HfZrMo2C4 (C2/m)

The starting structure is that of ZrMoC2 (R-3m), with half of the Zr replaced by Hf in one ordered arrangement.

How was it computed?
Structure relaxed by PBEsol in the program Quantum ESPRESSO. Relaxed separately: the machine-learned potential PET-MAD-S 1.6.

Computing times, on virtual CPUs of a shared server
Method | k-points | One run
PBEsol (Quantum ESPRESSO) | 12×12×7 | 2.7 min on 16 CPUs
PET-MAD-S 1.6 | n/a | under 1 s on 1 CPU
One run is the wall time to compute the 8-atom cell from scratch, at fixed geometry with those k-points, plus any analysis of its bands, orbitals and charges, which differs between methods.

The density of states is a broadened average over interpolated bands, and can be 20% or more from the value at the Fermi level itself. The formation energy's elemental references include diamond-cubic C.

Where are the atoms?
The crystal is monoclinic (C2/m). Its primitive cell in extended XYZ format, in Å:
8
Lattice="5.2536 -1.5762 0 5.2536 1.5762 0 -0.9466 0 5.3809" pbc="T T T"
C 0.544 0 4.73
C 9.017 0 0.651
C 6.294 0 2.02
C 3.266 0 3.361
Zr -0.473 0 2.69
Mo 7.165 0 4.047
Mo 2.396 0 1.334
Hf 5.254 0 0

What does the calculation predict?
Property | Method and value
Formation energy (eV/atom) | PBEsol gives −0.518, PET-MAD-S 1.6 gives −0.545
Volume per atom (Å³) | PBEsol gives 11.14, PET-MAD-S 1.6 gives 11.44
Bulk modulus (GPa) | PET-MAD-S 1.6 gives 257
Density of states at E_F (states/eV per atom) | PBEsol gives 0.32

It has no band gap in PBEsol, and the states at the Fermi level are mainly Mo d and C p.

What is known of its stability?
At 0 K, PET-MAD-S 1.6 finds a vibration that is very soft or unstable.